Tetragonal Ca2WSeO8 from first principles

This crystal was modelled from CaMoO4 (I41/a) by replacing Mo by Se, then replacing 50% of the Se by W in an ordered pattern.

PBE: plane-wave DFT (VASP), gave the structure
G0W0@PBE: many-body GW (VASP), at the PBE geometry
PET-OMAD-S: machine-learned potential, relaxed for itself

Computing times, on virtual CPUs of a shared server
Method | k-points | One run
PBE (VASP) | 5×5×5 | not given
r2SCAN (GPAW) | 5×5×5 | 26 min on 6 CPUs
HSE06@PBE (GPAW) | 3×3×3 | 3.9 min on 4 CPUs
G0W0@PBE (VASP) | 2×2×2 | not given
PET-OMAD-S | n/a | under 1 s on 1 CPU
One run is the wall time to compute the 12-atom cell from scratch, at fixed geometry with those k-points, plus any analysis of its bands, orbitals and charges, which differs between methods.

The G0W0@PBE gap is rough, as its k-mesh is coarse. Spin-orbit coupling is left out of the properties listed below, though the crystal holds W.

The crystal is tetragonal (I-4). Its primitive cell in fractional coordinates:
a, b, c = 5.223, 5.223, 6.904 Å; α, β, γ = 112.22°, 67.78°, 90°
O 0.6598 0.2224 0.1632
O 0.5241 0.6042 0.6589
O 0.817 0.0547 0.6589
O 0.177 0.9408 0.1632
O 0.6042 0.817 0.3411
O 0.9408 0.6598 0.8368
O 0.0547 0.5241 0.3411
O 0.2224 0.177 0.8368
Ca 0.5 0.5 0
Ca 0.25 0.25 0.5
W 0 0 0
Se 0.75 0.75 0.5

Ca has 8 O at 2.45 to 2.57 Å; W has 4 O at 1.81 Å; Se has 4 O at 1.68 Å.

Band gap (eV): PBE gives 3.76, G0W0@PBE gives 6.17
Formation energy (eV/atom): PBE gives −2.149
Volume per atom (Å³): PBE gives 13.26, PET-OMAD-S gives 12.55
Mean static permittivity: PBE gives 11.3
Bulk modulus (GPa): PBE gives 76, PET-OMAD-S gives 85
Harmonic-mean electron mass (m_e): PBE gives 1.126

In PBE the gap is direct; the valence edge is mainly O p; the conduction edge is mainly O p and Se s.

At 0 K, PBE finds no imaginary vibration at the zone centre.